Monoclinic TmV3CdO8 from first principles

The starting structure is that of ScMo3ZnO8 (P63mc), with Sc replaced by Tm, Mo replaced by V, and Zn replaced by Cd.

VASP relaxed the atoms and the lattice in PBE+U, with PBE PAW potentials (O, V_pv, Cd, Tm_3), a 520 eV cutoff, Gaussian smearing of 0.05 eV, U = 3.25 eV on V d and 4×4×2 k-points along the computed cell's own vectors. r2SCAN was run once at that geometry, with no U, from the same starting spins. The spins are collinear and spin–orbit coupling is left out, so no moment has an orbital part. An atom's moment is the part within a sphere round it, so the atoms' moments needn't add up to the cell's. In a test, such moments on V to Ni lay typically 0.2 to 0.4 μB from measured ordered moments. In a test, a search of spin orders like the one below ended with antiparallel spins for three in four known antiferromagnets, and with parallel ones for seven in eight ferromagnets.

Computing times, on virtual CPUs of a shared Intel Xeon server
Method | k-points | Work | Runs | Total CPU time
PBE+U (VASP) | 4×4×2 | 1 cell of 26 atoms, relaxed | 20 | 22 h
r2SCAN (VASP) | 4×4×2 | 1 cell of 26 atoms, fixed geometry | 1 | 3.1 h
A total includes any relaxation, mostly from another method's geometry, and further runs for band edges, spin states, other properties or references, whose cells and meshes can differ.

The 4f electrons of Tm are frozen in the core, as in Tm³⁺, so no computed moment includes theirs. By Hund's rules the free ion has 7 μB, from spin and orbit together, and a crystal's field can lower that. The PBE+U formation energy is against the pure elements, each relaxed by the same method but with no U on V. It includes the fitted corrections of Wang et al. (2021) that the Materials Project uses: −0.687 eV for each O and −1.700 eV for each V. In a test on known compounds, such values lay typically 0.05 eV per atom from measured enthalpies, and over 0.18 in one case of ten. It doesn't show whether the crystal is stable against other compounds.

Property | Method and value
Net spin moment of the 26-atom cell, without the 4f electrons of Tm | PBE+U gives 8.00 μB, r2SCAN gives 8.00 μB
Formation energy | PBE+U gives −2.640 eV/atom
Volume | PBE+U gives 12.64 Å³ per atom

In PBE+U the state given has parallel spins, and a gap at the computed k-points. Its spins started with sizes of 3 μB on V. The crystal was first relaxed from a start with parallel spins, and two other patterns of signs were then tried at that geometry. The first state was taken further. The nearest other had antiparallel spins that cancel, and lay within 1 meV per atom of V of it, above or below. So small a difference leaves the true order open. While the symmetry was kept, the lowest of these states had partly filled d levels and no gap. So it was relaxed again with no symmetry, which lets the d orbitals fill otherwise. That lowered it by 36 meV per atom, and gave the structure and values here. The orders weren't compared again. Any distortions of under 0.02 Å were then averaged out. The crystal started in the space group P63mc and ended in Cc. That change may belong to this one state at 0 K, and need not be seen in a sample.

The crystal is monoclinic, Cc (No. 9), with a = 6.104 Å, b = 10.622 Å, c = 10.139 Å, β = 90.6°. These and the sites are of the conventional cell, and the computed one has 26 atoms.

Element | Site | Position | Spin moment in PBE+U, without the 4f electrons of Tm (μB) | Spin moment in r2SCAN, without the 4f electrons of Tm (μB)
O | 4a | 0.2441, 0.0822, 0.1540 | −0.02 | −0.02
O | 4a | 0.0143, 0.1582, 0.6516 | −0.05 | −0.06
O | 4a | 0.2679, 0.5886, 0.1509 | −0.05 | −0.06
O | 4a | 0.2080, 0.2596, 0.3595 | −0.03 | −0.03
O | 4a | 0.4931, 0.0253, 0.8613 | −0.03 | −0.03
O | 4a | 0.0129, 0.0051, 0.3477 | 0.01 | 0.02
O | 4a | 0.4921, 0.1675, 0.6474 | 0.00 | 0.01
O | 4a | 0.2843, 0.2384, 0.8624 | −0.01 | 0.00
V | 4a | 0.2526, 0.4189, 0.2484 | 1.86 | 1.73
V | 4a | 0.4973, 0.6616, 0.2463 | 1.06 | 1.09
V | 4a | 0.2394, 0.0806, 0.7460 | 1.06 | 1.10
Cd | 4a | 0.4977, 0.1660, 0.4312 | 0.01 | 0.01
Tm | 4a | 0.4952, 0.1684, 0.0278 | 0.00 | 0.01